Relaxed structures: BiGaO3

In BiGaO3, every Ga atom was replaced by Al, Sc or Y. Each began in the structure of BiGaO3, and the atoms and the lattice relaxed within its symmetry.

BiGaO3 (R-3), relaxed in r2SCAN+D3(BJ) (our DFT code):
{"group": "R-3", "cell": {"a": 5.13, "c": 19.227}, "sites": [["Bi", "6c", 0, 0, 0.1072], ["Ga", "6c", 0, 0, 0.3338], ["O", "18f", 0.0008, 0.6403, 0.9434]]}

BiGaO3 (R-3), relaxed in rVV10 (our DFT code) (doubtful: it relaxed to a cell whose proportions differ from the given one's by over 8%):
{"group": "R-3", "cell": {"a": 5.29, "c": 18.042}, "sites": [["Bi", "6c", 0, 0, 0.1146], ["Ga", "6c", 0, 0, 0.3354], ["O", "18f", 0.0029, 0.6372, 0.9385]]}

BiGaO3 (R-3), relaxed in LDA (VASP) (doubtful: it relaxed to a cell whose proportions differ from the given one's by over 8%):
{"group": "R-3", "cell": {"a": 5.18, "c": 17.383}, "sites": [["Bi", "6c", 0, 0, 0.1176], ["Ga", "6c", 0, 0, 0.3356], ["O", "18f", 0.0037, 0.6356, 0.9378]]}

BiGaO3 (R-3), relaxed in HSE06+D3(BJ) (our DFT code):
{"group": "R-3", "cell": {"a": 5.107, "c": 18.797}, "sites": [["Bi", "6c", 0, 0, 0.1092], ["Ga", "6c", 0, 0, 0.334], ["O", "18f", 0.0009, 0.6417, 0.9422]]}

BiAlO3 (R-3), relaxed in r2SCAN+D3(BJ) (our DFT code):
{"group": "R-3", "cell": {"a": 4.973, "c": 19.746}, "sites": [["Al", "6c", 0, 0, 0.3335], ["Bi", "6c", 0, 0, 0.1034], ["O", "18f", 0.0002, 0.6347, 0.9474]]}

BiAlO3 (R-3), relaxed in rVV10 (our DFT code):
{"group": "R-3", "cell": {"a": 5.079, "c": 19.177}, "sites": [["Al", "6c", 0, 0, 0.3337], ["Bi", "6c", 0, 0, 0.1071], ["O", "18f", 0.0006, 0.6315, 0.9452]]}

BiAlO3 (R-3), relaxed in LDA (VASP):
{"group": "R-3", "cell": {"a": 4.991, "c": 18.595}, "sites": [["Al", "6c", 0, 0, 0.3337], ["Bi", "6c", 0, 0, 0.1093], ["O", "18f", 0.0008, 0.6312, 0.9444]]}

BiAlO3 (R-3), relaxed in HSE06+D3(BJ) (our DFT code):
{"group": "R-3", "cell": {"a": 4.945, "c": 19.209}, "sites": [["Al", "6c", 0, 0, 0.3335], ["Bi", "6c", 0, 0, 0.1058], ["O", "18f", 0.0002, 0.6354, 0.9459]]}

BiScO3 (R-3), relaxed in r2SCAN+D3(BJ) (our DFT code):
{"group": "R-3", "cell": {"a": 5.7, "c": 14.473}, "sites": [["Bi", "6c", 0, 0, 0.1363], ["O", "18f", 0.0298, 0.6138, 0.9173], ["Sc", "6c", 0, 0, 0.354]]}

BiScO3 (R-3), relaxed in rVV10 (our DFT code):
{"group": "R-3", "cell": {"a": 5.717, "c": 15.2}, "sites": [["Bi", "6c", 0, 0, 0.1357], ["O", "18f", 0.0242, 0.6269, 0.9217], ["Sc", "6c", 0, 0, 0.351]]}

BiScO3 (R-3), relaxed in LDA (VASP):
{"group": "R-3", "cell": {"a": 5.642, "c": 14.463}, "sites": [["Bi", "6c", 0, 0, 0.1351], ["O", "18f", 0.0288, 0.4129, 0.9184], ["Sc", "6c", 0, 0, 0.3532]]}

BiScO3 (R-3), relaxed in HSE06+D3(BJ) (our DFT code):
{"group": "R-3", "cell": {"a": 5.672, "c": 14.257}, "sites": [["Bi", "6c", 0, 0, 0.1357], ["O", "18f", 0.0309, 0.6121, 0.9165], ["Sc", "6c", 0, 0, 0.3543]]}

BiYO3 (R-3), relaxed in r2SCAN+D3(BJ) (our DFT code):
{"group": "R-3", "cell": {"a": 6.01, "c": 14.591}, "sites": [["Bi", "6c", 0, 0, 0.1408], ["O", "18f", 0.0414, 0.7516, 0.2461], ["Y", "6c", 0, 0, 0.3613]]}

BiYO3 (R-3), relaxed in rVV10 (our DFT code):
{"group": "R-3", "cell": {"a": 6.043, "c": 15.084}, "sites": [["Bi", "6c", 0, 0, 0.1404], ["O", "18f", 0.0324, 0.7389, 0.2488], ["Y", "6c", 0, 0, 0.3593]]}

BiYO3 (R-3), relaxed in LDA (VASP):
{"group": "R-3", "cell": {"a": 5.935, "c": 14.513}, "sites": [["Bi", "6c", 0, 0, 0.1382], ["O", "18f", 0.0362, 0.7449, 0.2475], ["Y", "6c", 0, 0, 0.3601]]}

BiYO3 (R-3), relaxed in HSE06+D3(BJ) (our DFT code):
{"group": "R-3", "cell": {"a": 5.972, "c": 14.399}, "sites": [["Bi", "6c", 0, 0, 0.1401], ["O", "18f", 0.0419, 0.7526, 0.2456], ["Y", "6c", 0, 0, 0.3615]]}

BiAlO3 (R-3), held on the lattice of BiGaO3, relaxed in r2SCAN+D3(BJ) (our DFT code):
{"group": "R-3", "cell": {"a": 5.129, "c": 19.237}, "sites": [["Al", "6c", 0, 0, 0.3336], ["Bi", "6c", 0, 0, 0.1029], ["O", "18f", 0.0004, 0.3646, 0.9471]]}

BiAlO3 (R-3), held on the lattice of BiGaO3, relaxed in rVV10 (our DFT code) (doubtful: it relaxed to a cell whose proportions differ from the given one's by over 8%):
{"group": "R-3", "cell": {"a": 5.29, "c": 18.044}, "sites": [["Al", "6c", 0, 0, 0.3345], ["Bi", "6c", 0, 0, 0.1096], ["O", "18f", 0.0016, 0.3691, 0.9431]]}

BiAlO3 (R-3), held on the lattice of BiGaO3, relaxed in LDA (VASP) (doubtful: it relaxed to a cell whose proportions differ from the given one's by over 8%):
{"group": "R-3", "cell": {"a": 5.179, "c": 17.385}, "sites": [["Al", "6c", 0, 0, 0.3346], ["Bi", "6c", 0, 0, 0.1129], ["O", "18f", 0.0022, 0.3701, 0.9419]]}

BiAlO3 (R-3), held on the lattice of BiGaO3, relaxed in HSE06+D3(BJ) (our DFT code):
{"group": "R-3", "cell": {"a": 5.107, "c": 18.791}, "sites": [["Al", "6c", 0, 0, 0.3337], ["Bi", "6c", 0, 0, 0.1048], ["O", "18f", 0.0005, 0.6368, 0.9459]]}
